Relaxed structures: MgZn3S2Te2

One point defect at a time was put into MgZn3S2Te2: Mg-on-Zn antisite (site 1 of 3); Zn vacancy (site 2 of 3); Te vacancy (next to 1 Mg and 3 Zn). The perfect cell has 32 atoms. Its lattice was held, and the atoms relaxed.

A neutral Mg-on-Zn antisite (site 1 of 3) in MgZn3S2Te2 (Pm), 32-atom cell, relaxed in r2SCAN (our DFT code):
32
Lattice="-6.6477 0 -7.2228 6.7022 0 -7.274 6.675 -8.1797 -0.0256" pbc="T T T"
Te 2.511 -2.051 -13.489
Te -0.738 0.001 -12.027
Mg 3.191 -4.096 -11.859
Zn 6.853 -4.073 -9.555
S 9.238 -8.178 -9.534
S 2.562 -4.079 -9.519
S -4.112 -0.011 -9.494
Zn 0.178 -0.017 -9.53
Zn 0.18 -4.072 -9.441
Zn 3.506 -6.135 -8.672
S 5.877 -6.135 -8.704
Zn 10.217 -6.135 -8.639
Zn -3.144 -2.05 -8.597
Zn 3.531 -2.04 -8.622
S 5.91 -2.065 -8.542
S -0.765 -2.024 -8.517
Zn -0.09 -6.135 -6.262
Mg 6.44 -6.135 -6.331
Te 9.167 -6.135 -6.267
Zn 6.559 -2.056 -6.279
Zn -0.116 -2.034 -6.254
Te 2.525 -6.135 -6.247
Te 2.484 -2.039 -6.24
Te -0.765 -4.09 -4.779
Te 5.88 -4.027 -4.688
Te -0.795 -0.063 -4.662
Mg 9.839 -8.174 -4.636
Mg 3.144 -4.078 -4.597
Mg -3.531 -0.012 -4.571
S 2.535 -4.092 -2.26
Zn 0.153 -0.018 -2.192
S 5.899 -6.135 -1.3

A neutral Mg-on-Zn antisite (site 1 of 3) in MgZn3S2Te2 (Pm), 32-atom cell, relaxed in PBEsol (our DFT code):
32
Lattice="-6.5797 0 -7.192 6.6398 0 -7.2486 6.6097 -8.1125 -0.0283" pbc="T T T"
Te 2.499 -2.036 -13.455
Te -0.717 -0.001 -11.983
Mg 3.144 -4.071 -11.809
S 9.156 -8.109 -9.478
S 2.545 -4.044 -9.466
Zn 6.796 -4.034 -9.523
Zn 0.186 -0.022 -9.494
Zn 0.187 -4.039 -9.389
S -4.064 -0.013 -9.437
Zn 3.488 -6.084 -8.664
S 5.83 -6.084 -8.707
Zn 10.131 -6.084 -8.609
Zn -3.097 -2.033 -8.574
Zn 3.513 -2.023 -8.602
S 5.866 -2.051 -8.514
S -0.744 -2.006 -8.486
Mg 6.317 -6.084 -6.318
Te 9.05 -6.084 -6.267
Zn 6.494 -2.047 -6.262
Zn -0.079 -6.084 -6.24
Te 2.525 -6.084 -6.244
Zn -0.115 -2.01 -6.234
Te 2.469 -2.02 -6.234
Te -0.747 -4.055 -4.762
Te 5.826 -3.984 -4.652
Mg 9.724 -8.098 -4.617
Mg 3.091 -4.041 -4.569
Te -0.783 -0.072 -4.623
Mg -3.519 -0.015 -4.541
S 2.517 -4.059 -2.229
Zn 0.157 -0.017 -2.169
S 5.851 -6.084 -1.295

A neutral Mg-on-Zn antisite (site 1 of 3) in MgZn3S2Te2 (Pm), 32-atom cell, relaxed in r2SCAN+D3(BJ)-ATM (our DFT code):
32
Lattice="-6.617 0 -7.1956 6.6711 0 -7.2465 6.6441 -8.139 -0.0254" pbc="T T T"
Te 2.502 -2.04 -13.441
Te -0.736 0 -11.98
Mg 3.171 -4.077 -11.813
S 9.196 -8.137 -9.496
S 2.552 -4.058 -9.482
Zn 6.822 -4.051 -9.518
S -4.092 -0.011 -9.457
Zn 0.178 -0.018 -9.493
Zn 0.18 -4.052 -9.4
S 5.852 -6.104 -8.676
Zn 3.493 -6.104 -8.646
Zn 10.172 -6.104 -8.609
Zn -3.127 -2.04 -8.57
Zn 3.517 -2.03 -8.595
S 5.885 -2.056 -8.511
S -0.759 -2.014 -8.485
Mg 6.398 -6.104 -6.309
Zn 6.527 -2.049 -6.255
Zn -0.089 -6.104 -6.238
Te 2.518 -6.104 -6.228
Te 9.118 -6.104 -6.247
Zn -0.117 -2.021 -6.23
Te 2.475 -2.029 -6.22
Te -0.763 -4.069 -4.759
Te 5.852 -4.008 -4.664
Mg 9.788 -8.132 -4.618
Mg 3.126 -4.057 -4.578
Te -0.792 -0.062 -4.639
Mg -3.518 -0.012 -4.552
S 2.525 -4.072 -2.249
Zn 0.153 -0.017 -2.179
S 5.873 -6.104 -1.295

A neutral Mg-on-Zn antisite (site 1 of 3) in MgZn3S2Te2 (Pm), 32-atom cell, relaxed in LDA (CP2K):
32
Lattice="-6.5479 0 -7.1311 6.6055 0 -7.1852 6.5767 -8.0545 -0.0271" pbc="T T T"
Te 2.47 -2.015 -13.343
Te -0.716 -0.003 -11.875
Mg 3.128 -4.024 -11.706
S 9.105 -8.051 -9.385
S 2.526 -4.014 -9.364
Zn 6.762 -4.006 -9.432
Zn 0.185 -0.021 -9.405
Zn 0.188 -4.013 -9.296
S -4.05 -0.014 -9.337
Zn 3.475 -6.041 -8.592
S 5.797 -6.041 -8.641
Zn 10.082 -6.041 -8.554
Zn -3.079 -2.022 -8.508
Zn 3.497 -2.006 -8.535
S -0.746 -1.993 -8.419
S 5.831 -2.034 -8.447
Mg 6.318 -6.041 -6.256
Zn -0.103 -6.041 -6.189
Te 2.484 -6.041 -6.197
Te 9.033 -6.041 -6.209
Zn -0.129 -2.001 -6.188
Te 2.441 -2.012 -6.185
Zn 6.448 -2.026 -6.215
Te -0.745 -4.024 -4.716
Te 5.806 -3.952 -4.609
Te -0.771 -0.075 -4.582
Mg 3.09 -4.022 -4.54
Mg -3.487 -0.005 -4.513
Mg 3.1 -0.003 -4.548
S 2.499 -4.031 -2.2
Zn 0.16 -0.014 -2.137
S 5.817 -6.041 -1.289

A neutral Zn vacancy (site 2 of 3) in MgZn3S2Te2 (Pm), 32-atom cell, relaxed in r2SCAN (our DFT code):
31
Lattice="-6.6477 0 -7.2228 6.7022 0 -7.274 6.675 -8.1797 -0.0256" pbc="T T T"
Te 2.47 -2.033 -13.463
Te -0.639 0 -11.907
Mg 3.183 -4.079 -11.772
Zn 6.802 -4.092 -9.465
S 2.521 -4.045 -9.469
S 2.624 0 -9.474
Zn 0.127 -4.087 -9.439
S -4.098 0 -9.438
Zn 10.213 -6.229 -8.683
Zn 3.538 -1.951 -8.657
Zn 3.53 -6.05 -8.604
S 5.827 -5.99 -8.585
S -0.848 -2.19 -8.559
Zn -3.144 -2.13 -8.578
S 5.926 -2.008 -8.618
Zn 6.552 -6.106 -6.444
Zn -0.123 -2.074 -6.419
Zn 6.504 -1.949 -6.365
Zn -0.171 -6.231 -6.34
Te 2.443 -6.146 -6.214
Te 9.164 -6.137 -6.24
Te 2.489 -2.042 -6.214
Te -0.761 -4.112 -4.784
Te 5.914 -4.067 -4.81
Te -0.739 0 -4.84
Mg 3.156 -4.1 -4.524
Mg -3.493 0 -4.472
Mg 3.263 0 -4.517
Zn 0.18 0 -2.284
S 2.493 -4.135 -2.22
S 5.899 -6.171 -1.37

A neutral Zn vacancy (site 2 of 3) in MgZn3S2Te2 (Pm), 32-atom cell, relaxed in PBEsol (our DFT code):
31
Lattice="-6.5797 0 -7.192 6.6398 0 -7.2486 6.6097 -8.1125 -0.0283" pbc="T T T"
Te 2.449 -2.019 -13.428
Te -0.574 0 -11.829
Mg 3.143 -4.049 -11.713
Zn 0.126 -4.055 -9.401
Zn 6.736 -4.057 -9.43
S 2.5 -4.011 -9.405
S -4.049 0 -9.377
S 2.541 0 -9.41
Zn 10.117 -6.181 -8.665
Zn 3.515 -6.004 -8.578
S 5.798 -5.975 -8.584
S -0.812 -2.137 -8.555
S 5.87 -1.99 -8.597
Zn 3.507 -1.932 -8.637
Zn -3.095 -2.108 -8.55
Zn 6.479 -6.055 -6.431
Zn -0.13 -2.058 -6.402
Zn -0.186 -6.188 -6.32
Zn 6.424 -1.925 -6.348
Te 2.419 -6.093 -6.208
Te 9.08 -6.097 -6.232
Te 2.47 -2.015 -6.204
Te -0.737 -4.075 -4.768
Te 5.872 -4.037 -4.796
Te -0.733 0 -4.821
Mg 3.113 -4.064 -4.493
Mg 3.259 0 -4.482
Mg -3.49 0 -4.43
Zn 0.182 0 -2.286
S 2.47 -4.101 -2.184
S 5.84 -6.122 -1.376

A neutral Zn vacancy (site 2 of 3) in MgZn3S2Te2 (Pm), 32-atom cell, relaxed in r2SCAN+D3(BJ)-ATM (our DFT code):
31
Lattice="-6.617 0 -7.1956 6.6711 0 -7.2465 6.6441 -8.139 -0.0254" pbc="T T T"
Te 2.461 -2.023 -13.417
Te -0.618 0 -11.835
Mg 3.166 -4.057 -11.725
Zn 0.126 -4.065 -9.404
Zn 6.77 -4.074 -9.429
S 2.511 -4.027 -9.428
S -4.08 0 -9.403
S 2.581 0 -9.43
Zn 10.161 -6.198 -8.654
Zn 3.522 -6.029 -8.578
S 5.812 -5.983 -8.569
Zn -3.122 -2.11 -8.552
S 5.895 -1.999 -8.585
Zn 3.517 -1.941 -8.628
S -0.832 -2.156 -8.543
Zn 6.521 -6.082 -6.425
Zn -0.123 -2.057 -6.399
Zn -0.175 -6.204 -6.311
Zn 6.469 -1.935 -6.337
Te 2.434 -6.116 -6.196
Te 9.125 -6.109 -6.215
Te 2.481 -2.03 -6.19
Te -0.756 -4.088 -4.767
Te 5.888 -4.051 -4.792
Te -0.745 0 -4.816
Mg 3.139 -4.082 -4.504
Mg 3.26 0 -4.497
Mg -3.493 0 -4.447
Zn 0.177 0 -2.277
S 2.484 -4.112 -2.207
S 5.868 -6.14 -1.364

A neutral Zn vacancy (site 2 of 3) in MgZn3S2Te2 (Pm), 32-atom cell, relaxed in LDA (CP2K):
31
Lattice="-6.5479 0 -7.1311 6.6055 0 -7.1852 6.5767 -8.0545 -0.0271" pbc="T T T"
Te 2.424 -2.003 -13.317
Te -0.557 0 -11.669
Mg 3.152 -4.024 -11.618
Zn 0.122 -4.034 -9.311
S 2.479 -3.982 -9.312
Zn 6.699 -4.021 -9.338
S -4.035 0 -9.291
S 2.495 0 -9.324
Zn 10.063 -6.142 -8.602
Zn 3.486 -1.913 -8.575
Zn 3.493 -5.965 -8.514
S 5.763 -5.943 -8.53
Zn -3.084 -2.089 -8.487
S -0.814 -2.112 -8.503
S 5.83 -1.971 -8.511
Zn 6.438 -6.017 -6.39
Zn -0.139 -2.037 -6.363
Zn 6.382 -1.898 -6.275
Zn -0.195 -6.157 -6.248
Te 2.395 -6.051 -6.159
Te 9.021 -6.053 -6.189
Te 2.444 -2.001 -6.162
Te 5.854 -4.017 -4.752
Te -0.712 0 -4.775
Te -0.722 -4.038 -4.725
Mg 3.123 -4.031 -4.46
Mg 3.269 0 -4.461
Mg -3.436 0 -4.4
S 2.45 -4.072 -2.154
Zn 0.182 0 -2.248
S 5.801 -6.084 -1.353

A neutral Te vacancy (next to 1 Mg and 3 Zn) in MgZn3S2Te2 (Pm), 32-atom cell, relaxed in r2SCAN (our DFT code):
31
Lattice="-6.6477 0 -7.2228 6.7022 0 -7.274 6.675 -8.1797 -0.0256" pbc="T T T"
Te 2.563 -2.028 -13.472
Te -0.759 0 -12.072
Mg 3.178 -4.157 -11.885
S 2.729 0 -9.758
Zn 0.215 0 -9.631
S 2.563 -4.062 -9.532
Zn 6.839 -4.135 -9.542
Zn 0.164 -4.045 -9.517
S -4.16 0 -9.501
S 5.909 -6.192 -8.614
Zn 10.148 -6.209 -8.629
Zn 3.534 -6.095 -8.648
Zn -3.141 -2.084 -8.622
S -0.766 -1.988 -8.589
Zn 3.473 -1.971 -8.603
S 5.9 -2.054 -8.491
Te 8.96 -6.184 -6.285
Te 2.285 -1.996 -6.259
Zn 6.308 -6.864 -6.247
Te 2.536 -6.152 -6.223
Zn -0.103 -5.993 -6.166
Zn 6.572 -2.187 -6.192
Zn -0.367 -1.315 -6.221
Te 5.899 -4.358 -4.803
Te -0.776 -3.822 -4.778
Mg -2.932 0 -4.806
Mg 3.151 -4.023 -4.636
Mg 3.147 0 -4.642
S 2.535 -4.118 -2.283
Zn 0.265 0 -1.618
S 5.873 -6.126 -1.242

A neutral Te vacancy (next to 1 Mg and 3 Zn) in MgZn3S2Te2 (Pm), 32-atom cell, relaxed in PBEsol (our DFT code):
31
Lattice="-6.5797 0 -7.192 6.6398 0 -7.2486 6.6097 -8.1125 -0.0283" pbc="T T T"
Te 2.551 -1.998 -13.429
Te -0.746 0 -12.02
Mg 3.131 -4.127 -11.836
S 2.712 0 -9.733
Zn 0.238 0 -9.595
Zn 6.775 -4.095 -9.497
Zn 0.166 -4.017 -9.469
S 2.542 -4.028 -9.478
S -4.112 0 -9.446
Zn 10.055 -6.163 -8.609
S 5.862 -6.144 -8.587
Zn 3.506 -6.049 -8.624
Zn -3.103 -2.063 -8.595
S -0.747 -1.969 -8.559
Zn 3.445 -1.95 -8.58
S 5.844 -2.047 -8.451
Te 8.849 -6.13 -6.289
Te 2.239 -1.982 -6.26
Zn 6.222 -6.797 -6.233
Te 2.521 -6.114 -6.209
Zn 6.509 -2.17 -6.167
Zn -0.388 -1.315 -6.205
Zn -0.101 -5.943 -6.139
Te 5.853 -4.336 -4.785
Te -0.757 -3.777 -4.757
Mg -2.816 0 -4.795
Mg 3.101 -3.986 -4.615
Mg 3.097 0 -4.626
S 2.512 -4.085 -2.258
Zn 0.265 0 -1.581
S 5.814 -6.066 -1.231

A neutral Te vacancy (next to 1 Mg and 3 Zn) in MgZn3S2Te2 (Pm), 32-atom cell, relaxed in r2SCAN+D3(BJ)-ATM (our DFT code):
31
Lattice="-6.617 0 -7.1956 6.6711 0 -7.2465 6.6441 -8.139 -0.0254" pbc="T T T"
Te 2.553 -2.011 -13.421
Te -0.757 0 -12.023
Mg 3.157 -4.136 -11.841
S 2.722 0 -9.731
Zn 0.226 0 -9.593
Zn 6.804 -4.115 -9.499
Zn 0.16 -4.024 -9.473
S 2.55 -4.043 -9.495
S -4.142 0 -9.47
S 5.885 -6.163 -8.577
Zn 10.1 -6.176 -8.602
Zn 3.519 -6.067 -8.618
Zn -3.126 -2.072 -8.592
S -0.759 -1.976 -8.551
Zn 3.456 -1.963 -8.577
S 5.87 -2.047 -8.462
Te 8.913 -6.152 -6.266
Zn 6.27 -6.826 -6.208
Te 2.526 -6.128 -6.2
Zn 6.541 -2.177 -6.169
Te 2.269 -1.987 -6.241
Zn -0.374 -1.313 -6.183
Zn -0.103 -5.962 -6.144
Te 5.87 -4.34 -4.783
Te -0.774 -3.799 -4.757
Mg -2.879 0 -4.789
Mg 3.13 -4.003 -4.62
Mg 3.13 0 -4.627
S 2.523 -4.096 -2.274
Zn 0.259 0 -1.619
S 5.843 -6.092 -1.241

A neutral Te vacancy (next to 1 Mg and 3 Zn) in MgZn3S2Te2 (Pm), 32-atom cell, relaxed in LDA (CP2K):
31
Lattice="-6.5479 0 -7.1311 6.6055 0 -7.1852 6.5767 -8.0545 -0.0271" pbc="T T T"
Te 2.525 -1.971 -13.312
Te -0.739 0 -11.904
Mg 3.126 -4.089 -11.75
S 2.691 0 -9.641
Zn 0.244 0 -9.495
Zn 6.739 -4.069 -9.395
Zn 0.163 -3.985 -9.368
S 2.522 -3.996 -9.388
S -4.095 0 -9.353
Zn 3.481 -6.004 -8.553
S 5.824 -6.104 -8.5
Zn 10.003 -6.118 -8.544
Zn -3.096 -2.05 -8.526
S -0.753 -1.951 -8.473
Zn 3.427 -1.936 -8.517
S 5.806 -2.033 -8.382
Zn 6.19 -6.74 -6.173
Te 2.496 -6.083 -6.154
Te 8.794 -6.086 -6.237
Te 2.217 -1.969 -6.21
Zn -0.109 -5.91 -6.093
Zn 6.468 -2.145 -6.12
Zn -0.387 -1.314 -6.146
Mg -2.733 0 -4.77
Te 5.832 -4.299 -4.738
Te -0.745 -3.755 -4.711
Mg 3.098 -3.965 -4.592
Mg 3.088 0 -4.6
S 2.493 -4.058 -2.229
Zn 0.252 0 -1.593
S 5.777 -6.022 -1.224
